Tetragonal Ta2CoPt2CuAl2 from first principles

This crystal was modelled from Ti2CoPt2CuAl2 (P-4m2) by replacing Ti by Ta.

How was it computed?
VASP relaxed the cell in r2SCAN, with PBE PAW potentials (Al, Co, Cu, Ta_pv, Pt), a 500 eV cutoff, Gaussian smearing of 0.1 eV. A copy was also relaxed with PBEsol (GPAW).

Computing times, on virtual CPUs of a shared AMD EPYC server
Method | k-points | One run
r2SCAN (VASP) | 8×8×6 | not given
r2SCAN (GPAW) | 8×8×6 | 8 min on 8 CPUs
PBEsol (GPAW) | 8×8×6 | 3.4 min on 8 CPUs
PBEsol+DMFT (w2dynamics) | 8×8×6 | not given
One run is the wall time to compute the 8-atom cell from scratch, at fixed geometry with those k-points, plus any analysis of its bands, orbitals and charges, which differs between methods. DMFT's k-points and times are for primitive cells, which can have fewer atoms, and one run covers its bands and all the iterations of its loop.

A machine-learned potential finds that this structure, once disturbed, distorts and gains at least 52 meV per atom. r2SCAN tends to overstate a metal's moments. The density of states is a broadened average over interpolated bands, and can be 20% or more from the value at the Fermi level itself. The spins were started parallel, and another order may lie lower.

What does the calculation predict?
Property | Method and value
Formation energy (eV/atom) | r2SCAN gives −0.499, PBEsol gives −0.444
Spin moment per atom (μB) | r2SCAN gives 0.20, PBEsol gives 0.11
Volume per atom (Å³) | r2SCAN gives 14.86, PBEsol gives 14.64
Density of states at E_F (states/eV per atom) | r2SCAN gives 0.52, PBEsol gives 0.53

It has no band gap in r2SCAN, and the states at the Fermi level are mainly Ta d and Pt d. The force field EAM has no result, as it relaxes the parent to another structure. Dynamical mean-field theory (PBEsol+DMFT in w2dynamics; U = 7.3 eV and J = 0.88 eV on Co d) describes the paramagnet at 600 K. Such results depend on U and J. The paramagnet is a metal whose quasiparticles are damped, so its mass enhancement is rough. It has a mass enhancement of 1.7 and unscreened d moments of up to 0.8 μB.

What is known of its stability?
At 0 K, the machine-learned potential MACE-MPA-0 finds it unstable, with imaginary vibration at the zone centre (down to 82i cm⁻¹).

Where are the atoms?
The crystal is tetragonal (P-4m2). Its primitive cell in JSON:
{"lattice_angstrom": [[0.0, 4.438, 0.0], [0.0, 0.0, 4.438], [6.0358, 0.0, 0.0]], "species": ["Al", "Al", "Ta", "Ta", "Co", "Cu", "Pt", "Pt"], "fractional": [[0.0, 0.5, 0.7493], [0.5, 0.0, 0.2507], [0.0, 0.5, 0.2457], [0.5, 0.0, 0.7543], [0.0, 0.0, 0.0], [0.5, 0.5, 0.5], [0.5, 0.5, 0.0], [0.0, 0.0, 0.5]]}